Relaxed structures: In8P3Sb5

In In8P3Sb5, every P atom was replaced by N or As. Each began in the structure of In8P3Sb5, and the atoms and the lattice relaxed within its symmetry.

In8P3Sb5 (C222), unstable to distortion according to a learned potential, relaxed in PBEsol (VASP):
{"group": "C222", "cell": {"a": 3.135, "b": 7.806, "c": 31.667}, "sites": [["In", "4k", 0.25, 0.25, 0.0666], ["In", "4k", 0.25, 0.25, 0.3339], ["In", "4k", 0.25, 0.25, 0.5557], ["In", "4k", 0.25, 0.25, 0.8005], ["P", "2c", 0, 0.5, 0.5], ["P", "4i", 0, 0, 0.3874], ["Sb", "2b", 0, 0.5, 0], ["Sb", "4i", 0, 0, 0.133], ["Sb", "4j", 0, 0.5, 0.2653]]}

In8As3Sb5 (C222), unstable to distortion according to a learned potential, relaxed in PBEsol (VASP):
{"group": "C222", "cell": {"a": 3.15, "b": 7.955, "c": 31.982}, "sites": [["As", "2c", 0, 0.5, 0.5], ["As", "4i", 0, 0, 0.3835], ["In", "4k", 0.25, 0.25, 0.0653], ["In", "4k", 0.25, 0.25, 0.3274], ["In", "4k", 0.25, 0.25, 0.5579], ["In", "4k", 0.25, 0.25, 0.8044], ["Sb", "2b", 0, 0.5, 0], ["Sb", "4i", 0, 0, 0.1304], ["Sb", "4j", 0, 0.5, 0.2604]]}

In8As3Sb5 (C222), held on the lattice of In8P3Sb5, relaxed in r2SCAN (VASP):
{"group": "C222", "cell": {"a": 3.201, "b": 7.864, "c": 31.782}, "sites": [["As", "2c", 0, 0.5, 0.5], ["As", "4i", 0, 0, 0.3833], ["In", "4k", 0.25, 0.25, 0.0651], ["In", "4k", 0.25, 0.25, 0.3268], ["In", "4k", 0.25, 0.25, 0.5579], ["In", "4k", 0.25, 0.25, 0.8046], ["Sb", "2b", 0, 0.5, 0], ["Sb", "4i", 0, 0, 0.1302], ["Sb", "4j", 0, 0.5, 0.26]]}

In8As3Sb5 (C222), held on the lattice of In8P3Sb5, relaxed in PBEsol (VASP):
{"group": "C222", "cell": {"a": 3.135, "b": 7.806, "c": 31.666}, "sites": [["As", "2c", 0, 0.5, 0.5], ["As", "4i", 0, 0, 0.3835], ["In", "4k", 0.25, 0.25, 0.0652], ["In", "4k", 0.25, 0.25, 0.327], ["In", "4k", 0.25, 0.25, 0.5579], ["In", "4k", 0.25, 0.25, 0.8045], ["Sb", "2b", 0, 0.5, 0], ["Sb", "4i", 0, 0, 0.1303], ["Sb", "4j", 0, 0.5, 0.2603]]}
